Relaxed structures: YRu2Zn2C

The amount of In in YRu2Zn2C was varied, by putting it in place of one Zn atom in cells of 24 and 12 atoms. In each cell the atoms and the lattice relaxed.

YRu2Zn2C (P4/mmm), relaxed in HSE06:
{"group": "P4/mmm", "cell": {"a": 4.055, "c": 5.452}, "sites": [["C", "1b", 0, 0, 0.5], ["Ru", "2e", 0, 0.5, 0.5], ["Y", "1a", 0, 0, 0], ["Zn", "2h", 0.5, 0.5, 0.2196]]}

YRu2Zn2C (P4/mmm), relaxed in HSE12s:
{"group": "P4/mmm", "cell": {"a": 4.053, "c": 5.442}, "sites": [["C", "1b", 0, 0, 0.5], ["Ru", "2e", 0, 0.5, 0.5], ["Y", "1a", 0, 0, 0], ["Zn", "2h", 0.5, 0.5, 0.2212]]}

In substituting for Zn in YRu2Zn2C (P4/mmm), 12.5% In, relaxed in r2SCAN:
{"group": "I4mm", "cell": {"a": 8.167, "c": 10.985}, "sites": [["C", "8c", 0.2493, 0.2493, 0.9989], ["In", "2a", 0, 0, 0.6466], ["Ru", "8d", 0, 0.2516, 0.002], ["Ru", "8d", 0, 0.2525, 0.4945], ["Y", "8c", 0.2424, 0.2424, 0.2524], ["Zn", "2a", 0, 0, 0.1399], ["Zn", "2a", 0, 0, 0.3572], ["Zn", "2a", 0, 0, 0.8706], ["Zn", "4b", 0, 0.5, 0.1405], ["Zn", "4b", 0, 0.5, 0.3567]]}

In substituting for Zn in YRu2Zn2C (P4/mmm), 12.5% In, relaxed in PBEsol:
{"group": "I4mm", "cell": {"a": 8.111, "c": 10.935}, "sites": [["C", "8c", 0.2494, 0.2494, 0.9989], ["In", "2a", 0, 0, 0.647], ["Ru", "8d", 0, 0.2517, 0.0018], ["Ru", "8d", 0, 0.2525, 0.4945], ["Y", "8c", 0.2428, 0.2428, 0.2528], ["Zn", "2a", 0, 0, 0.1405], ["Zn", "2a", 0, 0, 0.3565], ["Zn", "2a", 0, 0, 0.8698], ["Zn", "4b", 0, 0.5, 0.1411], ["Zn", "4b", 0, 0.5, 0.356]]}

In substituting for Zn in YRu2Zn2C (P4/mmm), 12.5% In, relaxed in HSE06:
{"group": "I4mm", "cell": {"a": 8.144, "c": 11.021}, "sites": [["C", "8c", 0.2491, 0.2491, 0.999], ["In", "2a", 0, 0, 0.6448], ["Ru", "8d", 0, 0.2511, 0.0019], ["Ru", "8d", 0, 0.2521, 0.4945], ["Y", "8c", 0.2424, 0.2424, 0.253], ["Zn", "2a", 0, 0, 0.1388], ["Zn", "2a", 0, 0, 0.3583], ["Zn", "2a", 0, 0, 0.8701], ["Zn", "4b", 0, 0.5, 0.1391], ["Zn", "4b", 0, 0.5, 0.358]]}

In substituting for Zn in YRu2Zn2C (P4/mmm), 12.5% In, relaxed in HSE12s:
{"group": "I4mm", "cell": {"a": 8.137, "c": 11.006}, "sites": [["C", "8c", 0.249, 0.249, 0.999], ["In", "2a", 0, 0, 0.6441], ["Ru", "8d", 0, 0.2511, 0.0018], ["Ru", "8d", 0, 0.252, 0.4946], ["Y", "8c", 0.2426, 0.2426, 0.2531], ["Zn", "2a", 0, 0, 0.1381], ["Zn", "2a", 0, 0, 0.359], ["Zn", "2a", 0, 0, 0.8705], ["Zn", "4b", 0, 0.5, 0.1383], ["Zn", "4b", 0, 0.5, 0.3588]]}

In substituting for Zn in YRu2Zn2C (P4/mmm), 25% In, relaxed in r2SCAN:
12
Lattice="-4.0892 -4.0892 0 4.0892 -4.0892 0 0 4.0892 5.6051" pbc="T T T"
In -2.045 -2.045 1.181
Zn 2.045 -2.045 1.245
C 0 -4.089 2.822
C 0 0 2.822
Ru 0.009 -2.045 2.857
Ru -2.045 0.009 2.857
Ru 2.045 -0.009 2.857
Ru -0.009 2.045 2.857
Zn 2.045 -2.045 4.318
Zn -2.045 -2.045 4.429
Y 0 -4.089 5.497
Y 0 0 5.497

In substituting for Zn in YRu2Zn2C (P4/mmm), 25% In, relaxed in PBEsol:
12
Lattice="-4.0611 -4.0611 0 4.0611 -4.0611 0 0 4.0611 5.5776" pbc="T T T"
In -2.031 -2.031 1.169
Zn 2.031 -2.031 1.232
C 0 -4.061 2.809
Ru 0.009 -2.031 2.844
Ru -2.031 0.009 2.844
C 0 0 2.809
Ru 2.031 -0.009 2.844
Ru -0.009 2.031 2.844
Zn 2.031 -2.031 4.304
Zn -2.031 -2.031 4.414
Y 0 -4.061 5.465
Y 0 0 5.465

In substituting for Zn in YRu2Zn2C (P4/mmm), 25% In, relaxed in HSE06:
12
Lattice="-4.073 -4.073 0 4.073 -4.073 0 0 4.073 5.6376" pbc="T T T"
In -2.037 -2.037 1.208
Zn 2.037 -2.037 1.268
C 0 -4.073 2.838
C 0 0 2.838
Ru 0.008 -2.037 2.879
Ru -2.037 0.008 2.879
Ru 2.037 -0.008 2.879
Ru -0.008 2.037 2.879
Zn 2.037 -2.037 4.348
Zn -2.037 -2.037 4.444
Y 0 -4.073 5.502
Y 0 0 5.502

In substituting for Zn in YRu2Zn2C (P4/mmm), 25% In, relaxed in HSE12s:
12
Lattice="-4.0692 -4.0692 0 4.0692 -4.0692 0 0 4.0692 5.6303" pbc="T T T"
In -2.035 -2.035 1.214
Zn 2.035 -2.035 1.276
C 0 -4.069 2.834
C 0 0 2.834
Ru 0.007 -2.035 2.875
Ru -2.035 0.007 2.875
Ru 2.035 -0.007 2.875
Ru -0.007 2.035 2.875
Zn 2.035 -2.035 4.338
Zn -2.035 -2.035 4.429
Y 0 -4.069 5.494
Y 0 0 5.494
